Sc4Mn2Fe2Si3Ge (Pm)

This crystal was modelled from ScMnSi (Pnma) by replacing 25% of the Si by Ge in an ordered pattern, then making a 2 + 2 superlattice of Mn and Fe (100) planes (on the ordered crystal's own axes).

Method
Structure relaxed by r2SCAN in our DFT code. Also run on that structure: the hybrid HSE06 (our DFT code).

Computing times, on virtual CPUs of a shared Intel Xeon server
Method | k-points | One run
r2SCAN (our DFT code) | 8×5×4 | 3 min on 8 CPUs
r2SCAN (VASP) | 8×5×4 | not given
r2SCAN+rVV10 (our DFT code) | 8×5×4 | 4.5 min on 2 CPUs
HSE06 (our DFT code) | 8×5×4 | 5.2 min on 12 CPUs
HSEsol (our DFT code) | 8×5×4 | 5.7 min on 12 CPUs
PBEsol+DMFT (w2dynamics) | 10×6×4 | not given
One run is the wall time to compute the 12-atom cell from scratch, at fixed geometry with those k-points, plus any analysis of its bands, orbitals and charges, which differs between methods. DMFT's k-points and times are for primitive cells, which can have fewer atoms, and one run covers its bands and all the iterations of its loop.

r2SCAN tends to overstate a metal's moments. The formation energy's elemental references include antiferromagnetic fcc Mn. HSE06 tends to make a metal's bands too wide and its moments too large, so a GGA is often nearer to measurement. The density of states is a broadened average over interpolated bands, and can be 20% or more from the value at the Fermi level itself. Bulk Sc4Mn2Fe2Si3Ge (2 + 2 superlattice) was computed with parallel spins. At its relaxed geometry under PBEsol, the lower of two antiparallel starts ends within 15 meV per magnetic atom, so the true order is left open. That test may not hold for r2SCAN, which finds much larger moments.

Structure
The crystal is monoclinic (Pm). Its primitive cell in POSCAR format:
Sc4Mn2Fe2Si3Ge
1.0
-3.8257 0 0
0 -0.0387 -6.6774
0 -7.6747 0.0029
Ge Si Sc Fe Mn
1 3 4 2 2
Direct
0.75 0.2397 0.6293
0.25 0.7629 0.3721
0.25 0.2633 0.1269
0.75 0.7355 0.8732
0.75 0.4653 0.3238
0.25 0.5327 0.6772
0.25 0.0339 0.8267
0.75 0.97 0.1748
0.75 0.3694 0.9498
0.25 0.1297 0.4378
0.25 0.6322 0.0557
0.75 0.8654 0.5528

Properties
Formation energy (eV/atom): r2SCAN gives −0.635
Spin moment per atom (μB): r2SCAN gives 0.97, HSE06 gives 1.09
Volume per atom (Å³): r2SCAN gives 16.34
Density of states within 0.4 eV of E_F (states/eV per atom): r2SCAN gives 0.64, HSE06 gives 0.32

It has no band gap in r2SCAN. It has none in HSE06 or HSEsol either. PBEsol in our DFT code disagrees on the spin moment per atom, giving 0.40 μB. BEEF-vdW in the program VASP disagrees on the density of states within 0.4 eV of E_F, giving 0.93 states/eV per atom. Dynamical mean-field theory (PBEsol+DMFT in w2dynamics; U = 6.6 eV and J = 0.82 eV on Fe d; U = 6 eV and J = 0.76 eV on Mn d) describes the paramagnet at 600 K. Such results depend on U and J. The paramagnet is a bad metal, in which d electrons of Mn scatter too strongly to form quasiparticles, so it has no mass enhancement. It has unscreened d moments of up to 2.8 μB.

Stability
At 0 K, the machine-learned potential PET-OMat-S finds no imaginary vibration in a supercell of 48 atoms.